Relaxed structures: TiO2

In TiO2, every O atom was replaced by S or Se. Each began in the structure of TiO2, and the atoms and the lattice relaxed within its symmetry.

TiO2 (I41/amd), relaxed in revTPSS (VASP):
{"group": "I4_1/amd", "origin": 2, "cell": {"a": 3.817, "c": 9.592}, "sites": [["O", "8e", 0, 0.25, 0.1667], ["Ti", "4b", 0, 0.25, 0.375]]}

TiS2 (I41/amd), unstable to distortion according to a learned potential, relaxed in revTPSS (VASP):
{"group": "I4_1/amd", "origin": 2, "cell": {"a": 4.829, "c": 9.991}, "sites": [["S", "8e", 0, 0.25, 0.135], ["Ti", "4b", 0, 0.25, 0.375]]}

TiS2 (I41/amd), unstable to distortion according to a learned potential, relaxed in WC (SIESTA):
{"group": "I4_1/amd", "origin": 2, "cell": {"a": 4.787, "c": 9.783}, "sites": [["S", "8e", 0, 0.25, 0.1304], ["Ti", "4b", 0, 0.25, 0.375]]}

TiSe2 (I41/amd), unstable to distortion according to a learned potential, relaxed in revTPSS (VASP):
{"group": "I4_1/amd", "origin": 2, "cell": {"a": 5.069, "c": 10.226}, "sites": [["Se", "8e", 0, 0.25, 0.1273], ["Ti", "4b", 0, 0.25, 0.375]]}

TiSe2 (I41/amd), unstable to distortion according to a learned potential, relaxed in WC (SIESTA):
{"group": "I4_1/amd", "origin": 2, "cell": {"a": 5.038, "c": 10.056}, "sites": [["Se", "8e", 0, 0.25, 0.1224], ["Ti", "4b", 0, 0.25, 0.375]]}
